Relaxed structures: YSc2InN4

A uniaxial stress strained YSc2InN4 along [0001]. Positive strain is tensile. The atoms and the rest of the lattice relaxed, so that the only stress is the imposed one.

YSc2InN4 (R-3m), -1.2% uniaxial strain along [0001], relaxed in PBEsol (VASP):
{"group": "R-3m", "cell": {"a": 3.287, "c": 31.33}, "sites": [["In", "3b", 0, 0, 0.5], ["N", "6c", 0, 0, 0.1239], ["N", "6c", 0, 0, 0.3785], ["Sc", "6c", 0, 0, 0.2477], ["Y", "3a", 0, 0, 0]]}

YSc2InN4 (R-3m), -2.4% uniaxial strain along [0001], relaxed in PBEsol (VASP):
{"group": "R-3m", "cell": {"a": 3.296, "c": 30.95}, "sites": [["In", "3b", 0, 0, 0.5], ["N", "6c", 0, 0, 0.1239], ["N", "6c", 0, 0, 0.3785], ["Sc", "6c", 0, 0, 0.2476], ["Y", "3a", 0, 0, 0]]}

YSc2InN4 (R-3m), -3.6% uniaxial strain along [0001], relaxed in PBEsol (VASP):
{"group": "R-3m", "cell": {"a": 3.306, "c": 30.569}, "sites": [["In", "3b", 0, 0, 0.5], ["N", "6c", 0, 0, 0.1239], ["N", "6c", 0, 0, 0.3786], ["Sc", "6c", 0, 0, 0.2475], ["Y", "3a", 0, 0, 0]]}

YSc2InN4 (R-3m), -3.6% uniaxial strain along [0001], other dimensions held, relaxed in PBEsol (VASP):
{"group": "R-3m", "cell": {"a": 3.279, "c": 30.569}, "sites": [["In", "3b", 0, 0, 0.5], ["N", "6c", 0, 0, 0.124], ["N", "6c", 0, 0, 0.3786], ["Sc", "6c", 0, 0, 0.2475], ["Y", "3a", 0, 0, 0]]}
